Computed properties of HfNb5Pd4Al6 (Amm2)

HfNb5Pd4Al6 was built from Hf3Pd2In3 (P-62m) by replacing In by Al, then replacing 83.3% of the Hf by Nb in an ordered pattern.

How was it computed?
Structure relaxed by r2SCAN in our DFT code. Relaxed separately: the hybrid HSE06 (our DFT code) and PBEsol (our DFT code).

Computing times, on virtual CPUs of a shared AMD EPYC server
Method | k-points | One run
r2SCAN (our DFT code) | 5×5×5 | 1.7 min on 1 CPU
PBEsol (our DFT code) | 5×5×5 | 74 s on 1 CPU
r2SCAN+SOC (our DFT code) | 5×5×5 | 88 s on 4 CPUs
mBEEF (VASP) | 5×5×5 | not given
HSE06 (our DFT code) | 5×5×5 | 93 s on 8 CPUs
HSE12s (our DFT code) | 5×5×5 | 90 s on 8 CPUs
One run is the wall time to compute the 16-atom cell from scratch, at fixed geometry with those k-points, plus any analysis of its bands, orbitals and charges, which differs between methods.

HSE06 tends to make a metal's bands too wide and its moments too large, so a GGA is often nearer to measurement. The density of states is a broadened average over interpolated bands, and can be 20% or more from the value at the Fermi level itself.

Where are the atoms?
{"space_group": "Amm2 (No. 38)", "abc_angstrom": [5.943, 12.624, 7.272], "angles": [90, 90, 90], "sites": [["Pd", "8f", 0.2467, 0.3329, 0.0011], ["Al", "8f", 0.2462, 0.3807, 0.3843], ["Al", "4c", 0.2458, 0, 0.2319], ["Nb", "4d", 0, 0.1917, 0.1944], ["Nb", "4e", 0.5, 0.1908, 0.191], ["Nb", "2a", 0, 0, 0.619], ["Hf", "2b", 0.5, 0, 0.6045]]}

What does the calculation predict?
Property | Method and value
Formation energy (eV/atom) | r2SCAN gives −0.328, HSE06 gives −0.388, PBEsol gives −0.317
Volume per atom (Å³) | r2SCAN gives 17.05, HSE06 gives 16.94, PBEsol gives 16.77
Density of states within 0.4 eV of E_F (states/eV per atom) | r2SCAN gives 0.53, HSE06 gives 0.39, PBEsol gives 0.58

It has no band gap in r2SCAN. It has none in HSE06 or HSE12s either.

What is known of its stability?
At 0 K, the machine-learned potential PET-OMAD-S finds it unstable, with imaginary vibration at the zone centre (down to 217i cm⁻¹). Its r2SCAN energy of mixing from Hf3Pd2Al3 and Nb3Pd2Al3 in the P-62m structure is +6 meV/atom.